W2SeO9 (P4/mmm)

This crystal was built from W2MoO9 (P4/mmm; itself made from WO3 by substitution) by replacing Mo by Se.

Structure relaxed by PBE in the program VASP. Relaxed separately: the machine-learned potential PET-MAD-S 1.6.

Computing times, on virtual CPUs of a shared server
Method | k-points | One run
PBE (VASP) | 9×9×3 | 3.7 min on 1 CPU
TPSS (VASP) | 9×9×3 | 7 min on 1 CPU
PET-MAD-S 1.6 | n/a | under 1 s on 1 CPU
One run is the wall time to compute the 12-atom cell from scratch, at fixed geometry with those k-points, plus any analysis of its bands, orbitals and charges, which differs between methods.

A machine-learned potential finds that this structure, once disturbed, distorts and gains at least 89 meV per atom. The density of states is a broadened average over interpolated bands, and can be 20% or more from the value at the Fermi level itself. The orbitals' densities at the program's own Fermi level add up to more than the PBE density of states. Two such values in three are over 10% too low, and some by half. A review of the runs doubts the density of states, as the average over energy may be far from the value at the Fermi level itself, and can even change the other way.

The crystal is tetragonal (P4/mmm). Its primitive cell in POSCAR format:
W2SeO9
1.0
3.8099 0 0
0 3.8099 0
0 0 11.3313
O Se W
9 1 2
Direct
0 0 0
0 0.5 0.8326
0.5 0 0.8326
0 0 0.3368
0 0.5 0.1674
0.5 0 0.1674
0 0 0.6632
0 0.5 0.5
0.5 0 0.5
0 0 0.5
0 0 0.8306
0 0 0.1694

Formation energy (eV/atom): PBE gives −1.380
Volume per atom (Å³): PBE gives 13.71, PET-MAD-S 1.6 gives 13.01
Density of states within 0.4 eV of E_F (states/eV per atom): PBE gives 0.32

It has no band gap in PBE, and the states at the Fermi level are mainly O p.

At 0 K, PET-MAD-S 1.6 finds it unstable, with imaginary vibration at the zone centre (down to 264i cm⁻¹).